Computed properties of Na3RbF4 (Pm-3m)

Na3RbF4 was built from Cs3RbF4 (Cmmm; itself made from CsF by substitution) by replacing Cs by Na, then rearranging the Rb and Na atoms into a pattern of space group Immm.

The geometry is from PBE (GPAW, 600 eV cutoff) under symmetry constraints. Single-point runs followed with the hybrid HSE06@PBE (GPAW). Values from the machine-learned potential SevenNet-0 follow a separate relaxation.

Computing times, on virtual CPUs of a shared server
Method | k-points | One run
PBE (GPAW) | 5×5×5 | 3.8 min on 2 CPUs
MS2 (GPAW) | 5×5×5 | 19 min on 4 CPUs
HSE06@PBE (GPAW) | 3×3×3 | 3.3 min on 4 CPUs
SevenNet-0 | n/a | under 1 s on 1 CPU
One run is the wall time to compute the 16-atom cell from scratch, at fixed geometry with those k-points, plus any analysis of its bands, orbitals and charges, which differs between methods.

A machine-learned potential finds that this structure, once disturbed, distorts and gains at least 30 meV per atom.

The crystal is cubic (Pm-3m). Its 16-atom cell in POSCAR format:
Na3RbF4
1.0
0 -7.2332 0
-3.6166 -3.6166 5.1147
-3.6166 -3.6166 -5.1147
F Rb Na
8 2 6
Direct
0.5 0.75 0.25
0 0.75 0.25
0 0.75 0.75
0.5 0.75 0.75
0.5 0.25 0.25
0 0.25 0.25
0.5 0.25 0.75
0 0.25 0.75
0 0 0
0 0.5 0.5
0.5 0 0
0 0 0.5
0.5 0 0.5
0 0.5 0
0.5 0.5 0
0.5 0.5 0.5

Band gap (eV): PBE gives 4.71, HSE06@PBE gives 6.75
Formation energy (eV/atom): PBE gives −2.550, SevenNet-0 gives −2.557
Volume per atom (Å³): PBE gives 16.72, SevenNet-0 gives 16.42
Bulk modulus (GPa): SevenNet-0 gives 37
Harmonic-mean electron mass (m_e): PBE gives 0.555

In PBE the valence edge is mainly F p; the conduction edge is mainly Na s and F s. Local-orbital PBE+D3 in the program CP2K disagrees on the harmonic-mean electron mass, giving 1.106 m_e.

At 0 K, PBE finds it unstable, with imaginary vibration at the zone centre (down to 70i cm⁻¹). In PBE another ordering, of space group Cmmm, lies 60 meV/atom lower.